Trigonal PdNiGe from first principles

The starting structure is that of Ni2Ge (P6_3/mmc), with half of the Ni replaced by Pd in one ordered arrangement.

We optimised the atoms and lattice with plane-wave PBE in GPAW, keeping the symmetry. For comparison we relaxed it with the machine-learned potential MACE-MPA-0 and PBEsol (VASP).

Computing times, on virtual CPUs of a shared server
Method | k-points | One run
PBE (GPAW) | 10×10×6 | 1.8 min on 4 CPUs
PBEsol (VASP) | 10×10×6 | not given
r2SCAN+rVV10 (VASP) | 10×10×6 | not given
MACE-MPA-0 | n/a | under 1 s on 1 CPU
One run is the wall time to compute the 6-atom cell from scratch, at fixed geometry with those k-points, plus any analysis of its bands, orbitals and charges, which differs between methods.

The density of states is a broadened average over interpolated bands, and can be 20% or more from the value at the Fermi level itself. The properties listed below are for a state with no moment on Ni.

Property | Method and value
Formation energy (eV/atom) | PBE gives −0.295, MACE-MPA-0 gives −0.312, PBEsol gives −0.350
Volume per atom (Å³) | PBE gives 14.23, MACE-MPA-0 gives 14.31, PBEsol gives 13.29
Bulk modulus (GPa) | MACE-MPA-0 gives 126
Density of states at E_F (states/eV per atom) | PBE gives 0.50, PBEsol gives 0.56

It has no band gap in PBE, and the states at the Fermi level are mainly Ni d and Pd d.

At 0 K, MACE-MPA-0 finds no imaginary vibration in a supercell of 48 atoms.

The crystal is trigonal (P3m1). Its primitive cell in JSON:
{"lattice_angstrom": [[-2.0338, 3.5227, 0.0], [-2.0338, -3.5227, 0.0], [0.0, 0.0, 5.9604]], "species": ["Ni", "Ni", "Ge", "Ge", "Pd", "Pd"], "fractional": [[0.0, 0.0, 0.2781], [0.3333, 0.6667, 0.5097], [0.0, 0.0, 0.6669], [0.6667, 0.3333, 0.2265], [0.6667, 0.3333, 0.7796], [0.3333, 0.6667, 0.0391]]}